Computed properties of Nb2VGe6 (C222)

Nb2VGe6 was derived from NbGe2 (P6222) by replacing 33.3% of the Nb by V in an ordered pattern.

r2SCAN: meta-GGA DFT (VASP), gave the structure
PBEsol: plane-wave DFT (VASP), relaxed for itself
PET-MAD-S 1.6: machine-learned potential, relaxed for itself
LDA: plane-wave DFT (GPAW), relaxed for itself

Computing times, on virtual CPUs of a shared Intel Xeon server
Method | k-points | One run
r2SCAN (VASP) | 7×7×5 | not given
PBEsol (VASP) | 7×7×5 | not given
LDA (GPAW) | 7×7×5 | 2.4 min on 2 CPUs
TPSS (VASP) | 7×7×5 | not given
r2SCAN-L (VASP) | 7×7×5 | not given
PET-MAD-S 1.6 | n/a | under 1 s on 1 CPU
One run is the wall time to compute the 9-atom cell from scratch, at fixed geometry with those k-points, plus any analysis of its bands, orbitals and charges, which differs between methods.

Optical values are for the mean permittivity over polarisations, from direct transitions, broadened by 0.1 eV or more, and lack excitons, local fields and phonons. They have a k-mesh of their own (10×10×8), which can leave them a few per cent off. Free electrons have Gaussian fillings of 0.2 eV here, and an assumed damping of 0.1 eV. In tests on known metals, the reflectance of orange or red light was typically 5 points off, but up to 30 in coloured ones such as copper and gold. In tests on known crystals, the index and extinction at 193 nm were typically 0.1 off, and at times 0.6. The density of states is a broadened average over interpolated bands, and can be 20% or more from the value at the Fermi level itself.

Orthorhombic, C222 (No. 21), with a = 4.898 Å, b = 8.561 Å, c = 6.702 Å
Ge 4g (0, 0.164, 0), 8l (0.249, 0.080, 0.672)
V 2b (0, 1/2, 0)
Nb 4k (1/4, 1/4, 0.335)

At 0 K, PET-MAD-S 1.6 finds no imaginary vibration in a supercell of 72 atoms. Its r2SCAN energy of mixing from NbGe2 and VGe2 in the P6222 structure is +12 meV/atom.

Property | Method and value
Formation energy (eV/atom) | r2SCAN gives −0.255, PBEsol gives −0.372, PET-MAD-S 1.6 gives −0.253, LDA gives −0.380
Volume per atom (Å³) | r2SCAN gives 15.61, PBEsol gives 15.37, PET-MAD-S 1.6 gives 15.61, LDA gives 15.01
Reflectance at 589 nm (%) | r2SCAN gives 57.6, PBEsol gives 57.9, LDA gives 56.3
Refractive index at 589 nm | r2SCAN gives 4.73, PBEsol gives 4.66, LDA gives 4.59
Extinction coefficient at 193 nm | r2SCAN gives 3.41, PBEsol gives 3.45, LDA gives 3.41
Bulk modulus (GPa) | PET-MAD-S 1.6 gives 136
Density of states within 0.4 eV of E_F (states/eV per atom) | r2SCAN gives 0.38, PBEsol gives 0.41, LDA gives 0.40

It has no band gap in r2SCAN, and the states at the Fermi level are mainly V d and Nb d.